Relaxed structures: In2Al5As6Sb

A uniaxial stress strained In2Al5As6Sb along [1-100]. Positive strain is tensile. Indices refer to the conventional cell of the ordered crystal (R3m). The atoms and the rest of the lattice relaxed, so that the only stress is the imposed one.

In2Al5As6Sb (R3m), relaxed in PBEsol (VASP):
{"group": "R3m", "cell": {"a": 4.134, "c": 71.413}, "sites": [["Al", "3a", 0, 0, 0.0002], ["Al", "3a", 0, 0, 0.1411], ["Al", "3a", 0, 0, 0.2883], ["Al", "3a", 0, 0, 0.5765], ["Al", "3a", 0, 0, 0.7121], ["As", "3a", 0, 0, 0.1068], ["As", "3a", 0, 0, 0.2537], ["As", "3a", 0, 0, 0.3894], ["As", "3a", 0, 0, 0.6776], ["As", "3a", 0, 0, 0.8182], ["As", "3a", 0, 0, 0.9657], ["In", "3a", 0, 0, 0.4262], ["In", "3a", 0, 0, 0.8548], ["Sb", "3a", 0, 0, 0.5394]]}

In2Al5As6Sb (R3m), relaxed in vdW-DF3-opt1 (Quantum ESPRESSO):
{"group": "R3m", "cell": {"a": 4.142, "c": 71.559}, "sites": [["Al", "3a", 0, 0, 0.0002], ["Al", "3a", 0, 0, 0.1411], ["Al", "3a", 0, 0, 0.2883], ["Al", "3a", 0, 0, 0.5764], ["Al", "3a", 0, 0, 0.7121], ["As", "3a", 0, 0, 0.1069], ["As", "3a", 0, 0, 0.2537], ["As", "3a", 0, 0, 0.3893], ["As", "3a", 0, 0, 0.6776], ["As", "3a", 0, 0, 0.8182], ["As", "3a", 0, 0, 0.9656], ["In", "3a", 0, 0, 0.4263], ["In", "3a", 0, 0, 0.855], ["Sb", "3a", 0, 0, 0.5394]]}

In2Al5As6Sb (R3m), -0.75% uniaxial strain along [1-100], relaxed in r2SCAN (VASP):
{"group": "Cm", "cell": {"a": 7.113, "b": 4.147, "c": 23.974, "beta": 95.86}, "sites": [["Al", "2a", 0.2115, 0.5, 0.1353], ["Al", "2a", 0.2879, 0, 0.8639], ["Al", "2a", 0.3589, 0.5, 0.5768], ["Al", "2a", 0.4232, 0, 0.2709], ["Al", "2a", 0.4996, 0.5, 0.9997], ["As", "2a", 0.0346, 0, 0.1029], ["As", "2a", 0.1112, 0.5, 0.8321], ["As", "2a", 0.1824, 0, 0.5453], ["As", "2a", 0.2464, 0.5, 0.2386], ["As", "2a", 0.3228, 0, 0.9672], ["As", "2a", 0.3934, 0.5, 0.6793], ["In", "2a", 0.0731, 0.5, 0.7213], ["In", "2a", 0.1443, 0, 0.4352], ["Sb", "2a", 0.4609, 0, 0.3817]]}

In2Al5As6Sb (R3m), -0.75% uniaxial strain along [1-100], relaxed in PBEsol (VASP):
{"group": "Cm", "cell": {"a": 7.106, "b": 4.148, "c": 23.957, "beta": 95.91}, "sites": [["Al", "2a", 0.0004, 0, 0.0006], ["Al", "2a", 0.0766, 0.5, 0.7295], ["Al", "2a", 0.1414, 0, 0.4231], ["Al", "2a", 0.2124, 0.5, 0.1363], ["Al", "2a", 0.2885, 0, 0.865], ["As", "2a", 0.1064, 0, 0.3204], ["As", "2a", 0.177, 0.5, 0.0328], ["As", "2a", 0.2531, 0, 0.7613], ["As", "2a", 0.3177, 0.5, 0.4546], ["As", "2a", 0.3889, 0, 0.1681], ["As", "2a", 0.4651, 0.5, 0.8971], ["In", "2a", 0.3565, 0.5, 0.5643], ["In", "2a", 0.4268, 0, 0.2786], ["Sb", "2a", 0.0392, 0.5, 0.6182]]}

In2Al5As6Sb (R3m), +0.75% uniaxial strain along [1-100], relaxed in r2SCAN (VASP):
{"group": "Cm", "cell": {"a": 7.22, "b": 4.128, "c": 23.901, "beta": 95.61}, "sites": [["Al", "2a", 0.0001, 0, 0.9995], ["Al", "2a", 0.2121, 0.5, 0.1352], ["Al", "2a", 0.288, 0, 0.8638], ["Al", "2a", 0.3588, 0.5, 0.5766], ["Al", "2a", 0.424, 0, 0.2708], ["As", "2a", 0.0341, 0, 0.103], ["As", "2a", 0.1102, 0.5, 0.8321], ["As", "2a", 0.1811, 0, 0.5455], ["As", "2a", 0.2461, 0.5, 0.2388], ["As", "2a", 0.3221, 0, 0.9673], ["As", "2a", 0.3928, 0.5, 0.6795], ["In", "2a", 0.0743, 0.5, 0.721], ["In", "2a", 0.1458, 0, 0.4349], ["Sb", "2a", 0.4604, 0, 0.382]]}

In2Al5As6Sb (R3m), +0.75% uniaxial strain along [1-100], relaxed in PBEsol (VASP):
{"group": "Cm", "cell": {"a": 7.214, "b": 4.121, "c": 23.887, "beta": 95.58}, "sites": [["Al", "2a", 0.0001, 0, 0.9993], ["Al", "2a", 0.2121, 0.5, 0.135], ["Al", "2a", 0.2881, 0, 0.8635], ["Al", "2a", 0.3588, 0.5, 0.5767], ["Al", "2a", 0.4241, 0, 0.2706], ["As", "2a", 0.0341, 0, 0.103], ["As", "2a", 0.1102, 0.5, 0.8319], ["As", "2a", 0.1809, 0, 0.5455], ["As", "2a", 0.2462, 0.5, 0.2389], ["As", "2a", 0.3221, 0, 0.9673], ["As", "2a", 0.3928, 0.5, 0.6797], ["In", "2a", 0.0743, 0.5, 0.7211], ["In", "2a", 0.1464, 0, 0.4354], ["Sb", "2a", 0.4598, 0, 0.3821]]}

In2Al5As6Sb (R3m), +1.5% uniaxial strain along [1-100], relaxed in r2SCAN (VASP):
{"group": "Cm", "cell": {"a": 7.274, "b": 4.119, "c": 23.864, "beta": 95.5}, "sites": [["Al", "2a", 0.0003, 0, 0.9995], ["Al", "2a", 0.2123, 0.5, 0.1351], ["Al", "2a", 0.288, 0, 0.8637], ["Al", "2a", 0.3587, 0.5, 0.5766], ["Al", "2a", 0.4245, 0, 0.2708], ["As", "2a", 0.0339, 0, 0.1031], ["As", "2a", 0.1097, 0.5, 0.8322], ["As", "2a", 0.1805, 0, 0.5455], ["As", "2a", 0.2461, 0.5, 0.2389], ["As", "2a", 0.3219, 0, 0.9674], ["As", "2a", 0.3925, 0.5, 0.6795], ["In", "2a", 0.0748, 0.5, 0.7209], ["In", "2a", 0.1465, 0, 0.4348], ["Sb", "2a", 0.4602, 0, 0.3822]]}

In2Al5As6Sb (R3m), +1.5% uniaxial strain along [1-100], relaxed in PBEsol (VASP):
{"group": "Cm", "cell": {"a": 7.268, "b": 4.111, "c": 23.845, "beta": 95.47}, "sites": [["Al", "2a", 0.0004, 0, 0.9992], ["Al", "2a", 0.2124, 0.5, 0.1349], ["Al", "2a", 0.2881, 0, 0.8634], ["Al", "2a", 0.3587, 0.5, 0.5766], ["Al", "2a", 0.4245, 0, 0.2705], ["As", "2a", 0.0338, 0, 0.1031], ["As", "2a", 0.1097, 0.5, 0.832], ["As", "2a", 0.1803, 0, 0.5456], ["As", "2a", 0.246, 0.5, 0.239], ["As", "2a", 0.3218, 0, 0.9673], ["As", "2a", 0.3925, 0.5, 0.6798], ["In", "2a", 0.075, 0.5, 0.721], ["In", "2a", 0.1471, 0, 0.4353], ["Sb", "2a", 0.4597, 0, 0.3822]]}

In2Al5As6Sb (R3m), +1.5% uniaxial strain along [1-100], relaxed in vdW-DF3-opt1 (Quantum ESPRESSO):
{"group": "Cm", "cell": {"a": 7.283, "b": 4.119, "c": 23.903, "beta": 95.47}, "sites": [["Al", "2a", 0.0004, 0, 0.9994], ["Al", "2a", 0.2124, 0.5, 0.1351], ["Al", "2a", 0.288, 0, 0.8636], ["Al", "2a", 0.3586, 0.5, 0.5765], ["Al", "2a", 0.4244, 0, 0.2706], ["As", "2a", 0.0338, 0, 0.1032], ["As", "2a", 0.1096, 0.5, 0.8322], ["As", "2a", 0.1802, 0, 0.5455], ["As", "2a", 0.246, 0.5, 0.239], ["As", "2a", 0.3218, 0, 0.9674], ["As", "2a", 0.3924, 0.5, 0.6795], ["In", "2a", 0.0749, 0.5, 0.721], ["In", "2a", 0.1475, 0, 0.435], ["Sb", "2a", 0.46, 0, 0.382]]}

In2Al5As6Sb (R3m), +1.5% uniaxial strain along [1-100], other dimensions held, relaxed in r2SCAN (VASP):
{"group": "Cm", "cell": {"a": 7.274, "b": 4.138, "c": 23.939, "beta": 95.81}, "sites": [["Al", "2a", 0.0003, 0, 0.9995], ["Al", "2a", 0.2126, 0.5, 0.1352], ["Al", "2a", 0.2877, 0, 0.8637], ["Al", "2a", 0.3585, 0.5, 0.5766], ["Al", "2a", 0.4251, 0, 0.2708], ["As", "2a", 0.0342, 0, 0.1031], ["As", "2a", 0.1095, 0.5, 0.8321], ["As", "2a", 0.1804, 0, 0.5455], ["As", "2a", 0.2467, 0.5, 0.2389], ["As", "2a", 0.3218, 0, 0.9674], ["As", "2a", 0.3924, 0.5, 0.6795], ["In", "2a", 0.0746, 0.5, 0.7208], ["In", "2a", 0.1463, 0, 0.4348], ["Sb", "2a", 0.46, 0, 0.3822]]}

In2Al5As6Sb (R3m), +1.5% uniaxial strain along [1-100], other dimensions held, relaxed in PBEsol (VASP):
{"group": "Cm", "cell": {"a": 7.268, "b": 4.134, "c": 23.927, "beta": 95.81}, "sites": [["Al", "2a", 0.0003, 0, 0.9992], ["Al", "2a", 0.2126, 0.5, 0.135], ["Al", "2a", 0.2878, 0, 0.8634], ["Al", "2a", 0.3585, 0.5, 0.5766], ["Al", "2a", 0.4251, 0, 0.2706], ["As", "2a", 0.0341, 0, 0.1031], ["As", "2a", 0.1095, 0.5, 0.8319], ["As", "2a", 0.1802, 0, 0.5455], ["As", "2a", 0.2467, 0.5, 0.239], ["As", "2a", 0.3218, 0, 0.9673], ["As", "2a", 0.3925, 0.5, 0.6798], ["In", "2a", 0.0748, 0.5, 0.7209], ["In", "2a", 0.1466, 0, 0.4352], ["Sb", "2a", 0.4593, 0, 0.3823]]}
